Crystal record: Ta2W3N5 (Amm2)

The starting structure is that of WN (P-6m2), with 2/5 of the W replaced by Ta in one ordered arrangement.

We optimised the atoms and lattice with plane-wave r2SCAN in VASP, keeping the symmetry. For comparison we relaxed it with PBEsol (VASP) and the machine-learned potential PET-OMat-S.

Computing times, on virtual CPUs of a shared Intel Xeon server
Method | k-points | One run
r2SCAN (VASP) | 11×11×11 | 2.9 min on 12 CPUs
PBEsol (VASP) | 11×11×11 | 3.4 min on 6 CPUs
v2-sregTM (VASP) | 11×11×11 | 3 min on 8 CPUs
PET-OMat-S | n/a | under 1 s on 1 CPU
One run is the wall time to compute the 10-atom cell from scratch, at fixed geometry with those k-points, plus any analysis of its bands, orbitals and charges, which differs between methods.

The density of states is a broadened average over interpolated bands, and can be 20% or more from the value at the Fermi level itself.

The crystal is orthorhombic (Amm2). Its primitive cell in POSCAR format:
Ta2W3N5
1.0
0 2.8896 0
2.8878 0 0
0 -1.4448 -12.5469
N Ta W
5 2 3
Direct
0.4659 0 0.9318
0.8667 0 0.7334
0.2685 0 0.537
0.6668 0 0.3337
0.0654 0 0.1308
0.2014 0.5 0.4027
0.5988 0.5 0.1976
0.9981 0.5 0.9962
0.4004 0.5 0.8008
0.8013 0.5 0.6026

Property | r2SCAN | PBEsol | PET-OMat-S
Formation energy (eV/atom) | −0.636 | −0.720 | −0.608
Volume per atom (Å³) | 10.47 | 10.31 | 10.61
Bulk modulus (GPa) | n/a | n/a | 350
Density of states at E_F (states/eV per atom) | 0.37 | 0.38 | n/a

It has no band gap in r2SCAN, and the states at the Fermi level are mainly W d.

At 0 K, PET-OMat-S finds no imaginary vibration in a supercell of 40 atoms.